Relaxed structures: LaYAl2O6

In LaYAl2O6, one Y atom in 4 was replaced by Sr, Zr or Lu. All runs used one cell of 40 atoms, in which the atoms and the lattice relaxed.

Sr substituting for Y in LaYAl2O6 (R32), 1 in 4, relaxed in PBE (VASP):
{"group": "R32", "cell": {"a": 10.753, "c": 13.029}, "sites": [["Al", "6c", 0, 0, 0.2507], ["Al", "18f", 0.0011, 0.5004, 0.2498], ["La", "3b", 0, 0, 0.5], ["La", "9e", 0, 0.5003, 0.5], ["O", "9d", 0, 0.2838, 0], ["O", "9d", 0, 0.7691, 0], ["O", "9e", 0, 0.2253, 0.5], ["O", "9e", 0, 0.7281, 0.5], ["O", "18f", 0.0494, 0.8845, 0.6654], ["O", "18f", 0.0623, 0.1712, 0.1712], ["Sr", "3a", 0, 0, 0], ["Y", "9d", 0, 0.5035, 0]]}

Zr substituting for Y in LaYAl2O6 (R32), 1 in 4, spin-polarized, relaxed in PBE (VASP):
{"group": "R32", "cell": {"a": 10.701, "c": 13.029}, "sites": [["Al", "6c", 0, 0, 0.2506], ["Al", "18f", 0.0012, 0.5002, 0.7511], ["La", "3b", 0, 0, 0.5], ["La", "9e", 0, 0.4993, 0.5], ["O", "9d", 0, 0.285, 0], ["O", "9d", 0, 0.7947, 0], ["O", "9e", 0, 0.2253, 0.5], ["O", "9e", 0, 0.7233, 0.5], ["O", "18f", 0.0476, 0.8796, 0.6655], ["O", "18f", 0.0591, 0.1678, 0.1695], ["Y", "9d", 0, 0.4984, 0], ["Zr", "3a", 0, 0, 0]]}

Lu substituting for Y in LaYAl2O6 (R32), 1 in 4, relaxed in PBE (VASP):
{"group": "R32", "cell": {"a": 10.713, "c": 12.988}, "sites": [["Al", "6c", 0, 0, 0.2494], ["Al", "18f", 0.001, 0.5004, 0.7502], ["La", "3b", 0, 0, 0.5], ["La", "9e", 0, 0.4997, 0.5], ["Lu", "3a", 0, 0, 0], ["O", "9d", 0, 0.287, 0], ["O", "9d", 0, 0.7911, 0], ["O", "9e", 0, 0.2245, 0.5], ["O", "9e", 0, 0.7237, 0.5], ["O", "18f", 0.0468, 0.8795, 0.6667], ["O", "18f", 0.0572, 0.1661, 0.1665], ["Y", "9d", 0, 0.4995, 0]]}
